La10Sn6ICl (P-31m)

La10Sn6ICl was built from La5Sn3I (P63/mcm) by replacing 50% of the I by Cl in an ordered pattern.

VASP relaxed the cell in r2SCAN, with PBE PAW potentials (Cl, Sn_d, I, La), a 450 eV cutoff, Gaussian smearing of 0.1 eV. That geometry also served for LDA (VASP). A copy was also relaxed with PBEsol (Quantum ESPRESSO) and the machine-learned potential MACE-MPA-0.

Computing times, on virtual CPUs of a shared Intel Xeon server
Method | k-points | One run
r2SCAN (VASP) | 4×4×5 | not given
PBEsol (Quantum ESPRESSO) | 4×4×5 | 6.9 min on 16 CPUs
LDA (VASP) | 4×4×5 | not given
r2SCAN+rVV10 (VASP) | 4×4×5 | not given
MACE-MPA-0 | n/a | under 1 s on 1 CPU
One run is the wall time to compute the 18-atom cell from scratch, at fixed geometry with those k-points, plus any analysis of its bands, orbitals and charges, which differs between methods.

The formation energy's elemental references include the I2 molecule. The density of states is a broadened average over interpolated bands, and can be 20% or more from the value at the Fermi level itself.

Trigonal, P-31m (No. 162), with a = 9.723 Å, c = 7.067 Å
Sn 6k (0, 0.6143, 0.250)
Cl 1b (0, 0, 1/2)
I 1a (0, 0, 0)
La 6k (0, 0.2693, 0.263), 2c (1/3, 2/3, 0), 2d (1/3, 2/3, 1/2)

Property | r2SCAN | PBEsol | MACE-MPA-0 | LDA
Formation energy (eV/atom) | −1.132 | −1.012 | −0.993 | n/a
Volume per atom (Å³) | 32.14 | 30.47 | 32.08 | n/a
Bulk modulus (GPa) | n/a | n/a | 45 | n/a
Density of states within 0.4 eV of E_F (states/eV per atom) | 0.76 | 0.86 | n/a | 0.87

It has no band gap in r2SCAN, and the states at the Fermi level are mainly La d. r2SCAN in the program GPAW has no result, as it didn't converge within the allowed steps.

At 0 K, MACE-MPA-0 finds no imaginary vibration in a supercell of 36 atoms. Its r2SCAN energy of mixing from La5Sn3I and La5Sn3Cl in the P63/mcm structure is +3 meV/atom.